Relaxed structures: ZrTa3Nb4N8

Biaxial strain was applied to ZrTa3Nb4N8 in the (0001) plane. Positive strain is tensile. The atoms and the rest of the lattice relaxed, so that the only stress is the imposed one.

ZrTa3Nb4N8 (P3m1), -0.75% biaxial strain in the (0001) plane, relaxed in PBE (VASP):
{"group": "P3m1", "cell": {"a": 2.976, "c": 22.446}, "sites": [["N", "1b", "1/3", "2/3", 0], ["N", "1b", "1/3", "2/3", 0.1254], ["N", "1b", "1/3", "2/3", 0.2499], ["N", "1b", "1/3", "2/3", 0.3745], ["N", "1b", "1/3", "2/3", 0.4992], ["N", "1b", "1/3", "2/3", 0.6214], ["N", "1b", "1/3", "2/3", 0.7534], ["N", "1b", "1/3", "2/3", 0.8761], ["Nb", "1a", 0, 0, 0.4375], ["Nb", "1c", "2/3", "1/3", 0.0626], ["Nb", "1c", "2/3", "1/3", 0.5619], ["Nb", "1c", "2/3", "1/3", 0.8128], ["Ta", "1a", 0, 0, 0.1873], ["Ta", "1a", 0, 0, 0.9379], ["Ta", "1c", "2/3", "1/3", 0.3127], ["Zr", "1a", 0, 0, 0.6873]]}

ZrTa3Nb4N8 (P3m1), +0.75% biaxial strain in the (0001) plane, relaxed in PBE (VASP):
{"group": "P3m1", "cell": {"a": 3.021, "c": 22.274}, "sites": [["N", "1b", "1/3", "2/3", 0.1255], ["N", "1b", "1/3", "2/3", 0.2499], ["N", "1b", "1/3", "2/3", 0.3744], ["N", "1b", "1/3", "2/3", 0.4991], ["N", "1b", "1/3", "2/3", 0.6215], ["N", "1b", "1/3", "2/3", 0.7534], ["N", "1b", "1/3", "2/3", 0.8762], ["N", "1b", "1/3", "2/3", 0], ["Nb", "1a", 0, 0, 0.4374], ["Nb", "1c", "2/3", "1/3", 0.0626], ["Nb", "1c", "2/3", "1/3", 0.5619], ["Nb", "1c", "2/3", "1/3", 0.8128], ["Ta", "1a", 0, 0, 0.1873], ["Ta", "1a", 0, 0, 0.9379], ["Ta", "1c", "2/3", "1/3", 0.3127], ["Zr", "1a", 0, 0, 0.6873]]}

ZrTa3Nb4N8 (P3m1), +1.5% biaxial strain in the (0001) plane, relaxed in PBE (VASP):
{"group": "P3m1", "cell": {"a": 3.043, "c": 22.192}, "sites": [["N", "1b", "1/3", "2/3", 0.1256], ["N", "1b", "1/3", "2/3", 0.2499], ["N", "1b", "1/3", "2/3", 0.3743], ["N", "1b", "1/3", "2/3", 0.4991], ["N", "1b", "1/3", "2/3", 0.6215], ["N", "1b", "1/3", "2/3", 0.7533], ["N", "1b", "1/3", "2/3", 0.8763], ["N", "1b", "1/3", "2/3", 0.9999], ["Nb", "1a", 0, 0, 0.4374], ["Nb", "1c", "2/3", "1/3", 0.0626], ["Nb", "1c", "2/3", "1/3", 0.5619], ["Nb", "1c", "2/3", "1/3", 0.8128], ["Ta", "1a", 0, 0, 0.1873], ["Ta", "1a", 0, 0, 0.938], ["Ta", "1c", "2/3", "1/3", 0.3127], ["Zr", "1a", 0, 0, 0.6873]]}

ZrTa3Nb4N8 (P3m1), +1.5% biaxial strain in the (0001) plane, relaxed in r2SCAN (GPAW):
{"group": "P3m1", "cell": {"a": 3.027, "c": 22.206}, "sites": [["N", "1b", "1/3", "2/3", 0.1256], ["N", "1b", "1/3", "2/3", 0.2499], ["N", "1b", "1/3", "2/3", 0.3743], ["N", "1b", "1/3", "2/3", 0.4993], ["N", "1b", "1/3", "2/3", 0.6217], ["N", "1b", "1/3", "2/3", 0.7533], ["N", "1b", "1/3", "2/3", 0.8762], ["N", "1b", "1/3", "2/3", 0.9998], ["Nb", "1a", 0, 0, 0.4375], ["Nb", "1c", "2/3", "1/3", 0.0626], ["Nb", "1c", "2/3", "1/3", 0.5621], ["Nb", "1c", "2/3", "1/3", 0.8127], ["Ta", "1a", 0, 0, 0.1873], ["Ta", "1a", 0, 0, 0.9378], ["Ta", "1c", "2/3", "1/3", 0.3127], ["Zr", "1a", 0, 0, 0.6873]]}

ZrTa3Nb4N8 (P3m1), +1.5% biaxial strain in the (0001) plane, other dimensions held, relaxed in PBE (VASP):
{"group": "P3m1", "cell": {"a": 3.043, "c": 22.358}, "sites": [["N", "1b", "1/3", "2/3", 0.1256], ["N", "1b", "1/3", "2/3", 0.2499], ["N", "1b", "1/3", "2/3", 0.3743], ["N", "1b", "1/3", "2/3", 0.4991], ["N", "1b", "1/3", "2/3", 0.6215], ["N", "1b", "1/3", "2/3", 0.7534], ["N", "1b", "1/3", "2/3", 0.8763], ["N", "1b", "1/3", "2/3", 0.9999], ["Nb", "1a", 0, 0, 0.4374], ["Nb", "1c", "2/3", "1/3", 0.0626], ["Nb", "1c", "2/3", "1/3", 0.5619], ["Nb", "1c", "2/3", "1/3", 0.8128], ["Ta", "1a", 0, 0, 0.1873], ["Ta", "1a", 0, 0, 0.938], ["Ta", "1c", "2/3", "1/3", 0.3127], ["Zr", "1a", 0, 0, 0.6873]]}
